U4Pd3PtAu16 (P-43m)

U4Pd3PtAu16 was derived from UPdCu4 (F-43m) by replacing Cu by Au, then replacing 25% of the Pd by Pt in an ordered pattern.

How was it computed?
We optimised the atoms and lattice with plane-wave PBEsol in VASP, keeping the symmetry. For comparison we relaxed it with the machine-learned potential SevenNet-0.

Computing times, on virtual CPUs of a shared Intel Xeon server
Method | k-points | One run
PBEsol (VASP) | 5×5×5 | 19 min on 16 CPUs
r2SCAN (VASP) | 5×5×5 | 8.8 min on 16 CPUs
SevenNet-0 | n/a | under 1 s on 1 CPU
One run is the wall time to compute the 24-atom cell from scratch, at fixed geometry with those k-points, plus any analysis of its bands, orbitals and charges, which differs between methods.

A machine-learned potential finds that this structure, once disturbed, distorts and gains at least 6 meV per atom. In compounds of U, Np and Pu the orbital moment opposes the spin and is usually the larger, so a spin moment doesn't compare with a measured moment. Several 5f metals to which DFT gives moments, such as δ-Pu and UAl2, really have no magnetic order. Spin-orbit coupling is left out of the properties listed below, though it is strong in a 5f shell. Spin-orbit coupling splits 5f bands by about 1 eV, so the gaps, masses and densities of states of a method without it are rough. PBEsol: Without a Hubbard U, the 5f levels lie too near the Fermi level, and PBEsol's volumes for magnetic 5f compounds are typically 4 to 5% below the measured ones. The density of states is a broadened average over interpolated bands, and can be 20% or more from the value at the Fermi level itself. The spins were started parallel, and another order may lie lower.

Where are the atoms?
data_U4Pd3PtAu16
_symmetry_space_group_name_H-M 'P-43m'
_symmetry_Int_Tables_number 215
_cell_length_a 7.64
_cell_length_b 7.64
_cell_length_c 7.64
_cell_angle_alpha 90
_cell_angle_beta 90
_cell_angle_gamma 90
loop_
_atom_site_label
_atom_site_fract_x
_atom_site_fract_y
_atom_site_fract_z
Au1 0.1241 0.3738 0.6262
Au2 0.1251 0.1251 0.8749
Pt1 0.5 0.5 0.5
Pd1 0 0 0.5
U1 0.2531 0.2531 0.2531

What does the calculation predict?
Method | Formation energy (eV/atom) | Spin moment per atom (μB) | Volume per atom (Å³) | Density of states within 0.4 eV of E_F (states/eV per atom)
PBEsol | −0.080 | 0.37 | 18.58 | 1.48
SevenNet-0 | −0.130 | n/a | 19.93 | n/a

It has no band gap in PBEsol, and the states at the Fermi level are mainly U f. r2SCAN in the program VASP disagrees on the density of states within 0.4 eV of E_F, giving 0.69 states/eV per atom. BEEF-vdW in the program VASP disagrees on the density of states within 0.4 eV of E_F, giving 1.01 states/eV per atom.

What is known of its stability?
At 0 K, SevenNet-0 finds it unstable, with imaginary vibration at the zone centre (down to 40i cm⁻¹).